Relaxed structures: CoAl6

In CoAl6, one Al atom in 24 (site 1 of 3) was replaced by Ga or Sn. All runs used one cell of 28 atoms, in which the atoms and the lattice relaxed.

CoAl6 (R-3m), spin-polarized, relaxed in LDA (VASP):
{"group": "R-3m", "cell": {"a": 2.792, "c": 45.556}, "sites": [["Al", "6c", 0, 0, 0.0765], ["Al", "6c", 0, 0, 0.2056], ["Al", "6c", 0, 0, 0.359], ["Co", "3b", 0, 0, 0.5]]}

Ga substituting for Al (site 1 of 3) in CoAl6 (R-3m), 1 in 24, spin-polarized, relaxed in LDA (VASP):
{"group": "R3m", "cell": {"a": 5.585, "c": 45.507}, "sites": [["Al", "3a", 0, 0, 0.141], ["Al", "3a", 0, 0, 0.2947], ["Al", "3a", 0, 0, 0.4233], ["Al", "3a", 0, 0, 0.5764], ["Al", "3a", 0, 0, 0.859], ["Al", "9b", 0.0002, 0.5001, 0.7055], ["Al", "9b", 0.1667, 0.3333, 0.4743], ["Al", "9b", 0.1667, 0.3334, 0.1923], ["Al", "9b", 0.1668, 0.3336, 0.6276], ["Al", "9b", 0.1668, 0.3336, 0.9098], ["Al", "9b", 0.167, 0.334, 0.7569], ["Co", "3a", 0, 0, 0], ["Co", "9b", 0.1678, 0.3356, 0.3333], ["Ga", "3a", 0, 0, 0.7063]]}

Sn substituting for Al (site 1 of 3) in CoAl6 (R-3m), 1 in 24, spin-polarized, relaxed in LDA (VASP):
{"group": "R3m", "cell": {"a": 5.65, "c": 45.487}, "sites": [["Al", "3a", 0, 0, 0.0762], ["Al", "3a", 0, 0, 0.3589], ["Al", "3a", 0, 0, 0.6426], ["Al", "3a", 0, 0, 0.7927], ["Al", "3a", 0, 0, 0.9232], ["Al", "9b", 0.0003, 0.5002, 0.2051], ["Al", "9b", 0.0012, 0.5006, 0.0759], ["Al", "9b", 0.0016, 0.5008, 0.6416], ["Al", "9b", 0.1672, 0.3344, 0.1273], ["Al", "9b", 0.1672, 0.3344, 0.6926], ["Al", "9b", 0.1704, 0.3407, 0.2588], ["Co", "3a", 0, 0, 0.4997], ["Co", "9b", 0.0111, 0.5056, 0.4987], ["Sn", "3a", 0, 0, 0.2067]]}
